Relaxed structures: Y2ScInN4

Biaxial strain was applied to Y2ScInN4 in the (11-20) plane. Positive strain is tensile. The atoms and the rest of the lattice relaxed, so that the only stress is the imposed one.

Y2ScInN4 (R3m), -2.4% biaxial strain in the (11-20) plane, relaxed in PBEsol (VASP):
{"group": "Cm", "cell": {"a": 5.667, "b": 3.404, "c": 10.655, "beta": 100.21}, "sites": [["In", "2a", 0.2455, 0.5, 0.2439], ["N", "2a", 0.1171, 0, 0.3658], ["N", "2a", 0.1348, 0.5, 0.8881], ["N", "2a", 0.3747, 0, 0.1172], ["N", "2a", 0.3749, 0.5, 0.6243], ["Sc", "2a", 0.0027, 0, 0.0086], ["Y", "2a", 0.2542, 0, 0.759], ["Y", "2a", 0.496, 0, 0.4932]]}

Y2ScInN4 (R3m), -1.2% biaxial strain in the (11-20) plane, relaxed in PBEsol (VASP):
{"group": "Cm", "cell": {"a": 5.736, "b": 3.377, "c": 10.786, "beta": 100.21}, "sites": [["In", "2a", 0.2467, 0.5, 0.244], ["N", "2a", 0.1196, 0, 0.366], ["N", "2a", 0.1321, 0.5, 0.8879], ["N", "2a", 0.3736, 0, 0.1173], ["N", "2a", 0.3749, 0.5, 0.6243], ["Sc", "2a", 0.0025, 0, 0.0083], ["Y", "2a", 0.2536, 0, 0.7587], ["Y", "2a", 0.497, 0, 0.4934]]}

Y2ScInN4 (R3m), +1.2% biaxial strain in the (11-20) plane, relaxed in PBEsol (VASP):
{"group": "Cm", "cell": {"a": 5.876, "b": 3.329, "c": 11.048, "beta": 100.21}, "sites": [["In", "2a", 0.2503, 0, 0.7555], ["N", "2a", 0.1256, 0, 0.3757], ["N", "2a", 0.1289, 0.5, 0.8828], ["N", "2a", 0.3742, 0, 0.1128], ["N", "2a", 0.3753, 0.5, 0.6334], ["Sc", "2a", 0.4963, 0.5, 0.9922], ["Y", "2a", 0.0014, 0.5, 0.506], ["Y", "2a", 0.248, 0.5, 0.2416]]}

Y2ScInN4 (R3m), +2.4% biaxial strain in the (11-20) plane, relaxed in PBEsol (VASP):
{"group": "Cm", "cell": {"a": 5.945, "b": 3.308, "c": 11.179, "beta": 100.21}, "sites": [["In", "2a", 0.2483, 0, 0.7552], ["N", "2a", 0.1264, 0, 0.3758], ["N", "2a", 0.1307, 0.5, 0.8831], ["N", "2a", 0.3729, 0.5, 0.6331], ["N", "2a", 0.3783, 0, 0.1135], ["Sc", "2a", 0.4937, 0.5, 0.9922], ["Y", "2a", 0.0008, 0.5, 0.5055], ["Y", "2a", 0.2488, 0.5, 0.2416]]}

Y2ScInN4 (R3m), +2.4% biaxial strain in the (11-20) plane, other dimensions held, relaxed in PBEsol (VASP):
{"group": "Cm", "cell": {"a": 5.945, "b": 3.352, "c": 11.179, "beta": 100.21}, "sites": [["In", "2a", 0.2505, 0.5, 0.2449], ["N", "2a", 0.1239, 0.5, 0.8864], ["N", "2a", 0.1255, 0, 0.367], ["N", "2a", 0.3701, 0, 0.1168], ["N", "2a", 0.3739, 0.5, 0.6242], ["Sc", "2a", 0.0054, 0, 0.0078], ["Y", "2a", 0.2518, 0, 0.7584], ["Y", "2a", 0.4989, 0, 0.4945]]}
